Relaxed structures from a DFT study of Ge on Ti's site in SrTiO3 (Pm-3m)

They can include metastable forms and reference structures, such as a clean host or a free molecule. Learned potentials proposed many of the starting structures, and made any amorphous part.

A periodic cell (GeO36Sr12Ti11), relaxed in r2SCAN:
60
Lattice="3.9067 7.8133 3.9067 3.9067 3.9067 -7.8133 -3.9067 7.8133 -3.9067" pbc="T T T"
Sr 0.006 11.724 -11.712
O 1.95 7.828 -9.765
O -0.005 9.78 -9.76
Ge 1.952 13.675 -9.767
O 1.954 13.671 -7.86
Sr 3.912 7.804 -7.804
O 1.953 9.775 -7.817
Sr 0.004 11.729 -7.814
O 1.952 3.905 -5.857
O 0.014 5.864 -5.864
Ti 1.976 5.858 -5.857
O 3.95 5.857 -5.863
O 1.96 7.812 -5.861
O 0 9.763 -5.86
Ti 1.953 9.765 -5.86
O 3.908 9.761 -5.858
O 1.955 11.721 -5.869
Ti 1.947 13.673 -5.881
O 3.905 13.672 -5.87
Ti 5.857 13.671 -5.861
O 1.957 15.627 -5.862
Ti -1.951 9.766 -5.838
O 1.946 1.955 -3.892
O -1.952 5.87 -3.911
O 1.955 5.861 -3.907
Sr -0.01 7.816 -3.907
Sr 3.915 7.805 -3.909
O -1.95 9.766 -3.861
O 1.947 9.764 -3.906
O 5.859 9.761 -3.903
Sr -0.008 11.714 -3.907
Sr 3.904 11.718 -3.905
O 1.96 13.671 -3.922
O 5.861 13.671 -3.908
Sr 3.904 15.624 -3.907
Ti -1.957 5.879 -1.957
O -0.002 5.865 -1.956
Ti 1.953 5.859 -1.951
O 3.906 5.863 -1.956
O 1.942 7.815 -1.956
O -1.951 7.861 -1.955
O -0.044 9.767 -1.952
Ti 1.93 9.766 -1.955
O 3.894 9.762 -1.95
O -1.95 11.675 -1.95
O 1.952 11.719 -1.958
O 0.004 13.665 -1.959
Ti 1.959 13.67 -1.959
O 1.951 15.625 -1.952
O -0.001 1.954 -1.945
O 1.949 3.905 -1.949
Ti 5.851 9.763 -1.949
O 1.951 5.852 0.002
Sr -0.001 7.817 -0.001
Sr 3.903 7.811 -0.005
O 1.95 9.767 0
Sr -0.005 11.717 -0.005
Sr 3.898 11.719 -0.004
Ti 1.953 5.836 1.954
O 1.957 7.8 1.956

A periodic cell (GeO36Sr12Ti11, charge +2), relaxed in r2SCAN:
60
Lattice="3.9067 7.8133 3.9067 3.9067 3.9067 -7.8133 -3.9067 7.8133 -3.9067" pbc="T T T"
Ti 1.927 9.648 -9.775
O 1.471 12.02 -9.76
O 2.054 13.753 -7.861
O 2.048 5.849 -7.781
O 1.966 9.825 -7.847
Sr 3.925 15.638 -7.78
Sr -0.053 11.665 -7.701
Ti 1.818 5.825 -5.866
O 0.015 5.925 -5.857
O 2.16 7.766 -5.873
O 5.732 7.793 -5.862
O 0.026 9.707 -5.874
Ti 1.968 9.758 -5.874
O 3.92 9.842 -5.873
Ti 5.821 9.766 -5.871
O 1.955 11.726 -5.875
O 0.009 13.654 -5.871
Ti 1.961 13.689 -5.909
O 3.895 17.53 -5.855
O 4.253 5.316 -5.845
Ti -1.969 9.762 -5.816
O 3.941 13.692 -5.805
O 1.937 15.624 -5.835
Sr 0.039 11.759 -3.974
O 1.951 1.963 -3.885
O -1.98 5.933 -3.887
O 2.022 5.872 -3.942
Sr 0.028 7.837 -3.939
Sr 3.909 7.849 -3.859
O 1.964 9.775 -3.911
O 5.859 9.757 -3.915
Sr 3.871 11.709 -3.923
O 1.957 13.662 -3.9
Sr 3.848 15.623 -3.907
O -1.866 9.841 -3.85
O -1.894 3.929 -1.955
O 1.906 3.929 -1.967
Ti 1.954 5.9 -1.963
O -0.055 6.056 -1.987
O 2.008 7.827 -1.957
Ti 1.995 9.777 -1.953
Ge -1.779 9.934 -1.956
O -0.017 13.618 -1.968
Ti 1.879 13.677 -1.97
O 0.012 1.951 -1.922
O -0.006 9.7 -1.948
O 3.897 9.762 -1.947
Ti 5.871 9.774 -1.943
O 1.972 11.728 -1.917
O 5.815 11.716 -1.95
O 1.921 15.625 -1.945
Sr 0.016 3.929 -0.041
O 1.939 5.864 -0.014
Sr 0.029 7.821 0.025
Sr 3.925 7.82 -0.027
O 1.961 9.771 0.026
Sr 3.919 11.682 0.005
O 1.977 7.805 1.946
Ti 1.964 9.712 1.959
Sr 3.854 7.756 3.821

A periodic cell (GeO78Sr26Ti25), relaxed in r2SCAN:
130
Lattice="11.72 3.9067 0 0 11.72 -3.9067 3.9067 0 11.72" pbc="T T T"
O 0.001 5.866 -1.953
O 5.858 7.815 -1.952
Ti 1.951 9.786 -1.953
O 3.903 9.774 -1.954
Ti 5.859 9.769 -1.954
O 7.813 9.77 -1.954
Ti 9.767 9.766 -1.954
O 5.853 11.724 -1.952
O 9.765 11.722 -1.955
O 1.953 11.76 -1.952
O 7.8 13.677 -1.953
Ti 9.76 13.675 -1.955
O 11.718 13.681 -1.952
O 1.951 7.828 -1.949
Sr 0.006 0.008 0.007
O 1.953 1.954 0.041
O 5.852 1.955 0.004
Sr 3.899 3.902 0.007
Sr 7.813 3.907 0.003
O 1.955 5.858 0.003
O 5.865 5.862 0.002
O 9.773 5.86 -0.002
Sr 3.904 7.816 0.001
Sr 7.817 7.813 0
Sr 11.727 7.807 0.007
O 1.95 9.77 0
O 5.861 9.769 0
O 9.767 9.765 0
Sr 3.901 11.724 -0.004
Sr 7.81 11.723 -0.001
Sr 11.72 11.72 0
O 9.761 13.674 -0.001
O 1.954 11.718 1.947
Ge 1.953 1.953 1.954
O 3.866 1.955 1.955
Ti 5.839 1.955 1.956
O 1.953 3.866 1.953
O 5.857 3.907 1.956
O 9.769 3.909 1.951
Ti 1.955 5.84 1.954
O 3.908 5.855 1.953
Ti 5.866 5.861 1.954
O 7.826 5.859 1.952
Ti 9.785 5.861 1.952
O 11.759 5.859 1.951
O 1.953 7.801 1.952
O 5.862 7.813 1.955
O 9.772 7.812 1.952
Ti 1.953 9.76 1.954
O 3.906 9.761 1.955
Ti 5.861 9.768 1.954
O 7.815 9.765 1.954
Ti 9.768 9.766 1.954
O 11.723 9.76 1.954
O 5.861 11.721 1.958
O 9.769 11.72 1.954
Ti 9.767 13.676 1.954
O 11.72 13.67 1.953
O 1.955 1.951 3.866
O 5.852 1.955 3.909
Sr 3.901 3.901 3.901
Sr 7.813 3.906 3.903
Sr 11.725 3.913 3.9
O 1.954 5.854 3.904
O 5.864 5.86 3.906
O 9.772 5.86 3.903
Sr 3.905 7.81 3.905
Sr 7.816 7.812 3.905
Sr 11.728 7.805 3.9
O 5.859 9.77 3.908
O 9.767 9.767 3.907
Sr 3.906 11.722 3.906
Sr 7.812 11.722 3.911
Sr 11.722 11.718 3.906
O 9.763 13.675 3.908
O 13.672 13.672 3.906
Ti 13.675 5.858 5.839
O 3.906 1.952 5.856
Ti 5.859 1.953 5.866
O 7.812 1.953 5.862
O 5.861 3.906 5.865
O 9.767 3.907 5.861
O 3.908 5.86 5.86
Ti 5.86 5.86 5.859
O 7.814 5.86 5.858
Ti 9.767 5.86 5.859
O 11.724 5.859 5.853
O 5.859 7.814 5.863
O 9.766 7.812 5.86
O 13.675 7.809 5.853
O 3.906 9.768 5.861
Ti 5.86 9.768 5.861
O 7.813 9.766 5.86
Ti 9.767 9.766 5.861
O 11.721 9.766 5.86
Ti 13.676 9.764 5.86
O 5.859 11.724 5.868
O 9.766 11.722 5.86
O 13.675 11.72 5.858
Ti 9.764 13.675 5.862
O 11.718 13.676 5.862
Ti 13.673 13.675 5.86
O 5.857 1.954 7.827
Sr 3.909 3.905 7.814
Sr 7.809 3.907 7.818
Sr 11.722 3.909 7.81
O 5.862 5.863 7.816
O 9.768 5.861 7.813
O 13.678 5.859 7.799
Sr 3.907 7.818 7.816
Sr 7.811 7.817 7.816
Sr 11.722 7.81 7.81
O 5.859 9.772 7.817
O 9.768 9.767 7.814
O 13.675 9.764 7.812
Sr 7.805 11.727 7.82
Sr 11.717 11.724 7.814
O 13.669 13.676 7.813
O 3.908 1.955 9.77
Ti 5.86 1.955 9.788
O 7.809 1.955 9.773
O 5.859 3.909 9.774
O 9.764 3.908 9.768
O 13.673 3.909 9.761
Ti 5.86 5.868 9.77
O 7.812 5.866 9.769
Ti 9.766 5.861 9.769
O 11.721 5.861 9.767
Ti 13.675 5.86 9.76
O 13.674 7.813 9.762

A periodic cell (GeO78Sr26Ti25, charge +2), relaxed in r2SCAN:
130
Lattice="11.72 3.9067 0 0 11.72 -3.9067 3.9067 0 11.72" pbc="T T T"
O 2.02 7.836 -1.956
Ti 1.912 9.636 -1.955
O 7.784 9.719 -1.955
Ti 5.834 9.794 -1.957
Ti 9.746 9.764 -1.962
O 11.718 9.812 -1.961
O 3.818 10.007 -1.954
O 5.912 11.73 -1.954
O 11.694 13.619 -1.953
O 7.796 13.676 -1.955
Ti 9.761 13.659 -1.955
O 5.741 7.84 -1.95
O 9.707 11.709 -1.945
Sr 3.937 3.922 -0.05
Sr 11.696 7.834 -0.055
O 2.022 2.034 0.045
O 5.853 1.961 -0.002
Sr 7.786 3.885 -0.033
O 9.835 5.839 0.027
O 1.944 5.86 -0.011
O 5.85 5.865 0.006
Sr 3.903 7.812 0.008
Sr 7.775 7.827 -0.035
O 9.761 9.739 0.002
O 1.927 9.841 -0.029
O 5.834 9.763 -0.002
Sr 3.942 11.727 0.048
Sr 7.81 11.702 0.007
Sr 11.67 11.699 0.013
O 9.746 13.658 0.004
O 1.457 0.295 1.949
Ge 2.114 2.126 1.949
O 3.879 5.787 1.949
Ti 9.611 5.816 1.946
Ti 1.907 5.905 1.948
O 2 7.813 1.913
O 7.822 9.629 1.944
O 11.711 13.624 1.948
O 3.897 1.882 1.953
Ti 5.905 1.948 1.958
O 1.801 3.898 1.952
O 5.872 3.908 1.959
O 9.704 3.893 1.955
O 12.05 5.291 1.954
Ti 5.766 5.854 1.955
O 7.813 5.935 1.955
O 10.006 7.731 1.956
O 5.78 7.797 1.958
Ti 5.85 9.75 1.958
Ti 9.762 9.729 1.957
Ti 1.945 9.785 1.95
O 3.898 9.795 1.955
O 11.716 9.854 1.955
O 5.903 11.701 1.955
O 9.704 11.688 1.957
Ti 9.746 13.644 1.965
O 2.027 2.027 3.859
O 5.853 1.956 3.917
Sr 7.79 3.872 3.938
O 9.844 5.834 3.874
O 5.851 5.865 3.906
Sr 3.889 7.831 3.921
Sr 7.783 7.819 3.934
O 9.749 9.736 3.903
O 5.864 9.767 3.913
O 13.669 9.779 3.898
Sr 3.898 11.724 3.902
Sr 7.804 11.709 3.909
Sr 11.697 11.725 3.913
O 9.767 13.658 3.905
O 13.655 13.666 3.89
Sr 11.651 3.838 4.01
Sr 3.934 3.928 3.962
Sr 11.71 7.842 3.96
O 13.65 3.914 5.849
O 7.821 5.855 5.829
O 11.73 5.869 5.845
Ti 13.675 5.868 5.821
O 3.893 9.768 5.842
Ti 13.644 13.662 5.846
O 3.911 1.927 5.886
Ti 5.861 1.945 5.882
O 7.806 1.968 5.871
O 5.848 3.907 5.872
O 9.772 3.897 5.872
O 3.904 5.867 5.859
Ti 5.858 5.859 5.865
Ti 9.77 5.853 5.852
O 5.858 7.823 5.886
O 9.753 7.805 5.855
O 13.685 7.819 5.87
Ti 5.85 9.761 5.865
O 7.798 9.762 5.868
Ti 9.754 9.76 5.86
O 11.709 9.754 5.857
Ti 13.667 9.765 5.856
O 5.861 11.729 5.879
O 9.75 11.714 5.856
O 13.662 11.719 5.854
Ti 9.755 13.674 5.855
O 11.708 13.668 5.853
Sr 15.55 15.564 7.705
O 5.862 1.943 7.832
Sr 3.894 3.89 7.803
Sr 7.819 3.893 7.805
Sr 11.712 3.914 7.813
O 5.867 5.879 7.811
O 9.776 5.872 7.809
O 13.666 5.864 7.807
Sr 3.869 7.786 7.788
Sr 7.825 7.794 7.789
Sr 11.715 7.814 7.806
O 5.825 9.842 7.84
O 9.736 9.765 7.815
O 13.661 9.776 7.811
Sr 7.841 11.725 7.766
Sr 11.712 11.712 7.805
O 13.657 13.665 7.806
O 5.83 3.911 9.741
Ti 13.67 5.864 9.742
O 3.909 1.943 9.776
Ti 5.858 1.926 9.793
O 7.812 1.971 9.751
O 9.778 3.915 9.76
O 13.639 3.909 9.751
Ti 5.852 5.787 9.76
O 7.803 5.822 9.766
Ti 9.751 5.872 9.761
O 11.711 5.915 9.796
O 13.694 7.814 9.762

A periodic cell (GeO36Sr12Ti11, charge +2), relaxed in HSE06:
60
Lattice="3.9067 7.8133 3.9067 3.9067 3.9067 -7.8133 -3.9067 7.8133 -3.9067" pbc="T T T"
Ti 1.936 9.617 -9.775
O 1.493 12.044 -9.756
O 2.04 5.843 -7.778
O 1.965 9.814 -7.846
O 2.066 13.77 -7.848
Sr 3.926 15.641 -7.778
Sr -0.06 11.658 -7.713
Ti 1.784 5.835 -5.865
O 0.009 5.918 -5.857
O 2.137 7.768 -5.875
O 5.747 7.798 -5.861
O 0.031 9.714 -5.877
Ti 1.953 9.759 -5.879
O 3.921 9.827 -5.878
Ti 5.809 9.775 -5.869
O 1.956 11.728 -5.885
Ti 5.86 13.6 -5.856
O 0.012 13.666 -5.883
Ti 1.961 13.694 -5.916
O 3.894 17.541 -5.851
O 4.309 5.282 -5.842
O -1.978 7.816 -5.837
Ti -1.975 9.765 -5.818
O 3.945 13.685 -5.803
O 1.944 15.626 -5.832
Sr 0.04 11.758 -3.992
O 1.945 1.958 -3.886
O -1.984 5.915 -3.883
O 2.014 5.87 -3.942
Sr 0.022 7.84 -3.935
Sr 3.897 7.851 -3.86
O 1.969 9.778 -3.913
O 5.855 9.757 -3.915
O -1.853 9.855 -3.862
Sr 3.862 11.705 -3.931
O 1.952 13.669 -3.894
Sr 3.84 15.632 -3.903
O -1.906 3.923 -1.95
O 1.917 3.932 -1.968
Ti 1.955 5.895 -1.965
O -0.054 6.034 -1.984
O 1.99 7.826 -1.961
Ti 2.01 9.78 -1.958
Ge -1.759 9.951 -1.96
O -0.016 13.627 -1.966
Ti 1.854 13.674 -1.973
O 0.015 1.958 -1.913
O 0.001 9.722 -1.947
O 3.893 9.76 -1.944
Ti 5.878 9.777 -1.943
O 1.974 11.728 -1.922
O 5.812 11.716 -1.947
Sr 0.016 3.929 -0.04
O 1.946 5.867 -0.014
Sr 0.022 7.816 0.019
Sr 3.924 7.819 -0.027
O 1.969 9.766 0.03
Sr 3.926 11.682 0.013
O 1.976 7.804 1.951
Sr 3.858 7.751 3.84

A periodic cell (GeO36Sr12Ti11), relaxed in HSE06:
60
Lattice="3.9067 7.8133 3.9067 3.9067 3.9067 -7.8133 -3.9067 7.8133 -3.9067" pbc="T T T"
O 1.951 7.823 -9.766
O -0.001 9.776 -9.763
Ti 1.951 9.775 -9.767
O 1.954 15.589 -9.765
O 1.952 13.673 -7.851
O 1.955 5.859 -7.815
O 1.953 9.773 -7.815
Sr 0.008 11.726 -7.823
Sr 3.897 11.728 -7.82
Sr 3.898 15.618 -7.82
O 1.953 3.908 -5.861
O 0.009 5.862 -5.863
Ti 1.967 5.86 -5.858
O 3.942 5.858 -5.864
O 1.96 7.812 -5.863
O -0.002 9.763 -5.857
Ti 1.953 9.765 -5.861
O 3.908 9.762 -5.857
O 1.954 11.721 -5.865
Ti 1.95 13.671 -5.874
O 3.907 13.671 -5.867
Ti 5.858 13.671 -5.86
O 1.957 15.626 -5.863
Ti -1.953 9.767 -5.846
O 1.947 1.952 -3.897
O -1.953 5.866 -3.908
O 1.959 5.858 -3.909
Sr -3.898 7.819 -3.897
Sr -0.013 7.819 -3.9
Sr 3.915 7.805 -3.915
O -1.952 9.768 -3.87
O 1.946 9.768 -3.905
O 5.859 9.759 -3.907
Sr -0.011 11.713 -3.899
Sr 3.907 11.72 -3.905
O 1.958 13.674 -3.917
Sr 3.906 15.624 -3.907
O -0.001 5.864 -1.957
Ti 1.951 5.859 -1.952
O 3.908 5.864 -1.957
O 1.945 7.814 -1.952
O -1.953 7.85 -1.955
Ge -1.955 9.765 -1.954
O -0.036 9.769 -1.95
Ti 1.937 9.764 -1.955
O 3.898 9.764 -1.952
Ti 5.855 9.765 -1.952
O 1.952 11.719 -1.954
O 0.001 13.663 -1.958
Ti 1.955 13.673 -1.955
O 1.949 15.628 -1.952
O 0 1.955 -1.947
O 1.952 3.905 -1.95
Sr 0.007 3.895 0.008
O 1.953 5.854 0.001
Sr 3.904 7.814 0
O 1.951 9.767 0
Sr 3.903 11.717 -0.002
Ti 1.952 5.846 1.953
O 1.956 7.804 1.953

A periodic cell (GeO36Sr12Ti11, charge +1, net moment 1 μB), relaxed in HSE06:
60
Lattice="3.9067 7.8133 3.9067 3.9067 3.9067 -7.8133 -3.9067 7.8133 -3.9067" pbc="T T T"
Ti 1.941 9.753 -9.774
O 1.873 11.807 -9.766
O 1.963 5.86 -7.813
O 1.958 9.772 -7.817
Sr -0.008 11.695 -7.778
O 1.989 13.672 -7.84
Sr 3.899 15.616 -7.807
O 2.042 3.942 -5.861
O 0.009 5.872 -5.865
Ti 1.835 5.862 -5.861
O 4.007 5.856 -5.855
O 5.767 7.728 -5.854
O 2.055 7.781 -5.862
O 0.013 9.719 -5.865
Ti 1.947 9.769 -5.865
O 3.911 9.796 -5.857
Ti 5.817 9.777 -5.867
O 1.943 11.71 -5.858
O 0.005 13.676 -5.87
Ti 1.947 13.67 -5.89
Ti 5.854 13.668 -5.855
O 1.955 15.633 -5.855
O 3.911 17.565 -5.857
Ti -1.966 9.758 -5.831
O 3.913 13.668 -5.85
O 1.954 1.961 -3.899
O -1.959 5.876 -3.911
O 1.953 5.864 -3.91
Sr -0.023 7.824 -3.895
Sr 3.904 7.834 -3.873
O -1.92 9.764 -3.874
O 1.958 9.758 -3.903
O 5.859 9.76 -3.907
Sr -0.013 11.717 -3.922
Sr 3.88 11.717 -3.924
O 1.948 13.667 -3.912
Sr 3.877 15.629 -3.922
O -1.942 3.926 -1.958
O 1.956 3.905 -1.952
O -0.012 5.904 -1.958
Ti 1.957 5.866 -1.963
Ge -1.861 9.768 -1.952
Ti 1.967 9.774 -1.951
O 3.917 9.8 -1.951
O 1.963 11.722 -1.951
O -0.018 13.616 -1.953
Ti 1.887 13.664 -1.965
O 1.92 15.615 -1.961
O 0.003 1.959 -1.942
O 1.974 7.824 -1.941
O -0.014 9.771 -1.95
Ti 5.873 9.76 -1.949
Sr 0.001 3.923 -0.036
O 1.948 5.843 0.003
Sr -0.001 7.82 -0.004
Sr 3.903 7.818 -0.009
O 1.959 9.772 0.008
Sr 3.895 11.703 0.016
O 1.972 7.795 1.95
Sr 3.9 7.795 3.881

A periodic cell (GeO36Sr12Ti11, charge +2), relaxed in DD-RSH-CAM:
60
Lattice="3.9067 7.8133 3.9067 3.9067 3.9067 -7.8133 -3.9067 7.8133 -3.9067" pbc="T T T"
Ti 1.935 9.605 -9.774
O 1.512 12.056 -9.756
O 2.035 5.84 -7.774
O 1.964 9.808 -7.848
O 2.07 13.769 -7.845
Sr 3.917 15.634 -7.784
Sr -0.058 11.66 -7.716
Ti 1.766 5.833 -5.87
O -0.001 5.914 -5.854
O 2.117 7.766 -5.872
O 5.751 7.803 -5.863
O 0.034 9.719 -5.876
Ti 1.957 9.764 -5.882
O 3.924 9.818 -5.879
Ti 5.813 9.777 -5.869
O 1.957 11.729 -5.885
Ti 5.862 13.601 -5.853
O 0.013 13.669 -5.889
Ti 1.964 13.698 -5.914
O 3.895 17.549 -5.851
O 4.334 5.284 -5.843
O -1.975 7.817 -5.83
Ti -1.975 9.763 -5.819
O 3.945 13.681 -5.805
O 1.95 15.629 -5.833
Sr 0.04 11.762 -3.989
O 1.947 1.959 -3.886
O -1.989 5.908 -3.877
O 2.004 5.87 -3.948
Sr 0.018 7.844 -3.936
Sr 3.902 7.855 -3.853
O 1.97 9.776 -3.915
O 5.855 9.762 -3.914
O -1.848 9.862 -3.862
Sr 3.857 11.709 -3.929
O 1.945 13.67 -3.893
Sr 3.825 15.627 -3.904
O -1.914 3.917 -1.951
O 1.918 3.934 -1.971
Ti 1.962 5.897 -1.968
O -0.056 6.013 -1.984
O 1.982 7.827 -1.968
Ti 2.012 9.781 -1.955
Ge -1.747 9.96 -1.959
O -0.015 13.638 -1.961
Ti 1.854 13.672 -1.97
O 0.017 1.959 -1.909
O 0.008 9.718 -1.947
O 3.896 9.758 -1.95
Ti 5.877 9.776 -1.945
O 1.967 11.728 -1.924
O 5.82 11.715 -1.941
Sr 0.016 3.927 -0.041
O 1.945 5.867 -0.017
Sr 0.027 7.816 0.025
Sr 3.925 7.819 -0.031
O 1.969 9.763 0.031
Sr 3.922 11.665 0.006
O 1.972 7.804 1.953
Sr 3.856 7.756 3.841

A periodic cell (GeO36Sr12Ti11), relaxed in DD-RSH-CAM:
60
Lattice="3.9067 7.8133 3.9067 3.9067 3.9067 -7.8133 -3.9067 7.8133 -3.9067" pbc="T T T"
O 1.952 7.821 -9.766
O 0 9.777 -9.763
Ti 1.952 9.772 -9.767
O 1.954 15.589 -9.765
O 1.952 13.673 -7.851
O 1.955 5.859 -7.814
O 1.953 9.773 -7.815
Sr 0.012 11.729 -7.827
Sr 3.894 11.731 -7.823
Sr 3.895 15.615 -7.823
O 1.955 3.908 -5.862
O 0.006 5.861 -5.862
Ti 1.963 5.86 -5.858
O 3.941 5.858 -5.864
O 1.96 7.812 -5.863
O -0.002 9.763 -5.856
Ti 1.952 9.765 -5.86
O 3.908 9.761 -5.857
O 1.954 11.721 -5.865
Ti 1.95 13.67 -5.87
O 3.906 13.671 -5.867
Ti 5.858 13.671 -5.86
O 1.958 15.625 -5.864
Ti -1.952 9.767 -5.85
O 1.948 1.952 -3.899
O -1.954 5.866 -3.907
O 1.959 5.858 -3.909
Sr -3.894 7.823 -3.894
Sr -0.017 7.822 -3.896
Sr 3.918 7.801 -3.918
O -1.953 9.768 -3.87
O 1.946 9.769 -3.905
O 5.86 9.759 -3.908
Sr -0.015 11.709 -3.895
Sr 3.907 11.72 -3.905
O 1.957 13.674 -3.914
Sr 3.906 15.624 -3.907
O -0.001 5.864 -1.957
Ti 1.951 5.859 -1.953
O 3.909 5.864 -1.958
O -1.953 7.85 -1.954
O 1.944 7.814 -1.952
Ge -1.955 9.765 -1.954
O -0.035 9.769 -1.95
Ti 1.941 9.764 -1.955
O 3.901 9.765 -1.953
Ti 5.858 9.765 -1.954
O 1.951 11.719 -1.953
O -0.001 13.663 -1.957
Ti 1.953 13.673 -1.953
O 1.948 15.628 -1.951
O 0 1.955 -1.947
O 1.952 3.905 -1.95
Sr 0.011 3.892 0.011
O 1.953 5.853 0.001
Sr 3.904 7.814 -0.001
O 1.95 9.766 0
Sr 3.903 11.717 -0.003
Ti 1.951 5.85 1.952
O 1.956 7.806 1.953

A periodic cell (GeO36Sr12Ti11, charge +1, net moment 1 μB), relaxed in DD-RSH-CAM:
60
Lattice="3.9067 7.8133 3.9067 3.9067 3.9067 -7.8133 -3.9067 7.8133 -3.9067" pbc="T T T"
O 0.004 9.757 -9.761
Ti 1.943 9.754 -9.774
O 1.879 11.814 -9.764
O 1.956 5.859 -7.813
O 1.956 9.774 -7.817
Sr -0.004 11.685 -7.772
O 1.991 13.673 -7.839
Sr 3.898 15.614 -7.807
O 2.041 3.945 -5.863
O 0.002 5.873 -5.863
Ti 1.81 5.862 -5.861
O 4.004 5.858 -5.856
O 5.773 7.721 -5.853
O 2.051 7.779 -5.864
O 0.015 9.723 -5.864
Ti 1.945 9.765 -5.864
O 3.914 9.789 -5.86
Ti 5.818 9.775 -5.87
O 1.944 11.711 -5.86
O 0.006 13.674 -5.883
Ti 1.948 13.669 -5.887
O 3.914 13.669 -5.852
Ti 5.848 13.668 -5.852
O 1.955 15.633 -5.858
Ti -1.965 9.757 -5.834
O 1.955 1.961 -3.9
O -1.961 5.88 -3.906
O 1.944 5.863 -3.91
Sr -0.03 7.829 -3.886
Sr 3.907 7.841 -3.867
O -1.914 9.764 -3.874
O 1.961 9.758 -3.903
O 5.859 9.758 -3.909
Sr -0.016 11.717 -3.924
Sr 3.874 11.713 -3.932
O 1.945 13.669 -3.912
Sr 3.871 15.635 -3.93
O -1.942 3.928 -1.956
O 1.956 3.905 -1.952
O -0.01 5.899 -1.956
Ti 1.954 5.867 -1.967
Ge -1.835 9.768 -1.951
O -0.002 9.768 -1.951
O 3.919 9.799 -1.951
O 1.963 11.723 -1.95
O -0.014 13.623 -1.954
Ti 1.876 13.663 -1.965
O 1.922 15.617 -1.959
O 0.003 1.962 -1.929
O 1.973 7.822 -1.941
Ti 1.98 9.774 -1.95
Ti 5.876 9.764 -1.95
Sr 0.002 3.934 -0.042
O 1.951 5.84 0.004
Sr -0.004 7.82 -0.004
Sr 3.901 7.819 -0.011
O 1.964 9.771 0.011
Sr 3.89 11.697 0.024
Sr -0.005 15.601 -0.031
O 1.971 7.793 1.951
